Relaxed structures: BiInAsSb

One point defect at a time was put into BiInAsSb: As-on-In antisite; Bi-on-As antisite; As-on-Bi antisite. The perfect cell has 28 atoms. Its lattice was held, and the atoms relaxed.

A neutral As-on-In antisite in BiInAsSb (R3m), 28-atom cell, relaxed in PBEsol:
{"group": "R3", "cell": {"a": 10.906, "c": 21.92}, "sites": [["As", "3a", 0, 0, 0.1378], ["As", "3a", 0, 0, 0.6571], ["As", "9b", 0.0416, 0.239, 0.808], ["As", "9b", 0.1462, 0.7169, 0.1432], ["Bi", "3a", 0, 0, 0.8856], ["Bi", "9b", 0.0468, 0.2358, 0.5523], ["Bi", "9b", 0.1462, 0.7179, 0.8848], ["In", "9b", 0.0504, 0.2368, 0.3149], ["In", "9b", 0.1441, 0.7131, 0.6481], ["Sb", "3a", 0, 0, 0.3992], ["Sb", "9b", 0.0489, 0.2417, 0.0633], ["Sb", "9b", 0.1495, 0.7111, 0.3921]]}

A neutral Bi-on-As antisite in BiInAsSb (R3m), 28-atom cell, relaxed in PBEsol:
{"group": "R3", "cell": {"a": 10.906, "c": 21.92}, "sites": [["As", "9b", 0.0395, 0.2334, 0.658], ["As", "9b", 0.1387, 0.7058, 0.001], ["Bi", "3a", 0, 0, 0.7383], ["Bi", "3a", 0, 0, 0.999], ["Bi", "9b", 0.0431, 0.2405, 0.4116], ["Bi", "9b", 0.1337, 0.7318, 0.7488], ["In", "3a", 0, 0, 0.5025], ["In", "9b", 0.0581, 0.2265, 0.1685], ["In", "9b", 0.1631, 0.7267, 0.5062], ["Sb", "3a", 0, 0, 0.2632], ["Sb", "9b", 0.0632, 0.2601, 0.9184], ["Sb", "9b", 0.1399, 0.712, 0.2532]]}

A neutral As-on-Bi antisite in BiInAsSb (R3m), 28-atom cell, relaxed in PBEsol:
{"group": "R3", "cell": {"a": 10.906, "c": 21.92}, "sites": [["As", "3a", 0, 0, 0.7351], ["As", "3a", 0, 0, 0.9923], ["As", "9b", 0.0352, 0.2144, 0.6695], ["As", "9b", 0.1433, 0.7187, 0.9965], ["Bi", "9b", 0.0541, 0.2378, 0.4125], ["Bi", "9b", 0.1448, 0.7132, 0.7432], ["In", "3a", 0, 0, 0.5064], ["In", "9b", 0.0552, 0.2412, 0.1712], ["In", "9b", 0.1505, 0.7007, 0.5], ["Sb", "3a", 0, 0, 0.2545], ["Sb", "9b", 0.0393, 0.2389, 0.9201], ["Sb", "9b", 0.1377, 0.7064, 0.2576]]}
